Relaxed structures: Ge5Si

In Ge5Si, one Si atom in 4 was replaced by B, Mn or Bi. All runs used one cell of 24 atoms, in which the atoms and the lattice relaxed.

Ge5Si (P21), relaxed in PBEsol (GPAW):
{"group": "P2_1", "cell": {"a": 5.649, "b": 5.648, "c": 8.892, "beta": 108.51}, "sites": [["Ge", "2a", 0.0832, 0.25, 0.1664], ["Ge", "2a", 0.0876, 0.4943, 0.6691], ["Ge", "2a", 0.2508, 0.75, 0.5016], ["Ge", "2a", 0.2564, 0, 0], ["Ge", "2a", 0.4185, 0.5056, 0.3309], ["Si", "2a", 0.4175, 0.25, 0.8351]]}

B substituting for Si in Ge5Si (P21), 1 in 4, relaxed in PBEsol (GPAW):
24
Lattice="5.5643 -0.0165 5.578 -5.5633 0.0151 5.5769 2.8056 -8.3663 0.0013" pbc="T T T"
Ge 2.802 -7.023 1.4
Ge -1.4 -2.761 2.712
Ge 1.403 -5.592 2.801
Ge 4.366 -8.224 2.932
Si 0.02 -6.98 4.188
B 5.584 -6.995 4.193
Ge 2.851 -4.225 4.21
Ge 0.057 -1.398 4.166
Ge 6.803 -8.221 5.437
Ge 4.345 -5.765 5.407
Ge -1.382 -5.574 5.544
Ge 1.435 -2.819 5.625
Ge -4.17 -2.704 5.629
Ge -1.402 -0.011 5.575
Ge 5.555 -4.255 6.927
Si 2.804 -1.343 6.926
Ge 2.803 -6.931 6.979
Ge 0.031 -4.247 7.028
Si -2.792 -1.319 7.027
Ge -1.397 -2.763 8.326
Ge 1.414 -0.009 8.348
Ge 1.258 -5.746 8.539
Ge 2.739 -4.166 9.745
Ge -0.048 -1.341 9.787

Mn substituting for Si in Ge5Si (P21), 1 in 4, spin-polarized, relaxed in PBEsol (GPAW):
24
Lattice="5.6486 0.0159 5.6814 -5.6484 -0.0193 5.6813 2.7977 -8.3971 0.0026" pbc="T T T"
Ge 2.8 -7.004 1.422
Ge -0.008 -4.215 1.431
Ge 4.265 -8.384 2.836
Ge -1.436 -2.786 2.824
Ge 1.386 -5.622 2.886
Mn 5.633 -7.008 4.239
Ge 0.01 -1.386 4.245
Si -0.024 -7.022 4.263
Ge 2.834 -4.196 4.268
Ge 6.957 -8.361 5.708
Ge -1.418 -5.629 5.659
Ge 4.276 -5.641 5.661
Ge -4.238 -2.806 5.704
Ge 1.432 -2.768 5.707
Ge -1.443 -0.009 5.685
Ge 2.803 -6.994 7.1
Ge -0.006 -4.208 7.088
Si -2.835 -1.407 7.085
Si 2.815 -1.382 7.119
Ge 4.23 -8.394 8.538
Ge -1.441 -2.789 8.489
Ge 1.361 -5.629 8.553
Ge 2.804 -4.194 9.927
Ge -0.034 -1.386 9.95

Bi substituting for Si in Ge5Si (P21), 1 in 4, relaxed in PBEsol (GPAW):
24
Lattice="5.7414 0.0046 5.7425 -5.743 -0.0043 5.744 2.8645 -8.5457 -0.0006" pbc="T T T"
Ge 2.866 -7.097 1.434
Ge 0.01 -4.242 1.482
Ge 1.337 -0.151 2.72
Ge 1.4 -5.725 2.918
Ge -1.457 -2.829 2.886
Si -0.005 -7.142 4.306
Bi 5.735 -7.136 4.309
Ge -2.829 -4.277 4.32
Ge 2.818 -4.212 4.291
Ge -0.044 -1.41 4.321
Ge 1.372 -8.529 5.741
Ge -1.403 -5.742 5.707
Ge -4.27 -2.878 5.753
Ge 1.435 -2.778 5.756
Ge 4.175 -5.547 5.856
Ge 4.414 -0.163 5.889
Ge -0.02 -4.236 7.128
Si -2.863 -1.458 7.13
Ge 2.864 -7.15 7.176
Si 2.861 -1.45 7.225
Ge 1.544 -5.567 8.495
Ge 4.349 -8.541 8.625
Ge -1.46 -2.827 8.586
Ge 0.043 -1.466 10.036
